Relaxed structures: NiAuSn6Bi2

Biaxial strain was applied to NiAuSn6Bi2 in the (010) plane. Positive strain is tensile. Indices refer to the conventional cell of the ordered crystal (C2). The atoms and the rest of the lattice relaxed, so that the only stress is the imposed one.

NiAuSn6Bi2 (C2), -0.75% biaxial strain in the (010) plane, relaxed in PBEsol:
{"group": "C2", "cell": {"a": 6.436, "b": 11.831, "c": 6.417, "beta": 90.06}, "sites": [["Au", "2b", 0, 0.4943, 0.5], ["Bi", "4c", 0.1868, 0.6389, 0.8339], ["Ni", "2a", 0, 0.0065, 0], ["Sn", "4c", 0.152, 0.8768, 0.3195], ["Sn", "4c", 0.1623, 0.1334, 0.6783], ["Sn", "4c", 0.1793, 0.3907, 0.1497]]}

NiAuSn6Bi2 (C2), -1.5% biaxial strain in the (010) plane, relaxed in PBEsol:
{"group": "C2", "cell": {"a": 6.388, "b": 11.918, "c": 6.369, "beta": 90.06}, "sites": [["Au", "2b", 0, 0.4946, 0.5], ["Bi", "4c", 0.1873, 0.6396, 0.8326], ["Ni", "2a", 0, 0.0067, 0], ["Sn", "4c", 0.1532, 0.8761, 0.3192], ["Sn", "4c", 0.1639, 0.1337, 0.6786], ["Sn", "4c", 0.1803, 0.3901, 0.1503]]}

NiAuSn6Bi2 (C2), -2.25% biaxial strain in the (010) plane, relaxed in PBEsol:
{"group": "C2", "cell": {"a": 6.339, "b": 12.014, "c": 6.32, "beta": 90.06}, "sites": [["Au", "2b", 0, 0.4947, 0.5], ["Bi", "4c", 0.1879, 0.6405, 0.8307], ["Ni", "2a", 0, 0.0069, 0], ["Sn", "4c", 0.1545, 0.8755, 0.3188], ["Sn", "4c", 0.1658, 0.134, 0.6796], ["Sn", "4c", 0.1813, 0.3895, 0.1511]]}

NiAuSn6Bi2 (C2), -2.25% biaxial strain in the (010) plane, other dimensions held, relaxed in PBEsol:
{"group": "C2", "cell": {"a": 6.339, "b": 11.749, "c": 6.32, "beta": 90.06}, "sites": [["Au", "2b", 0, 0.4946, 0.5], ["Bi", "4c", 0.1858, 0.6401, 0.8325], ["Ni", "2a", 0, 0.0067, 0], ["Sn", "4c", 0.1525, 0.8751, 0.3197], ["Sn", "4c", 0.1623, 0.1346, 0.6779], ["Sn", "4c", 0.1791, 0.3898, 0.1502]]}
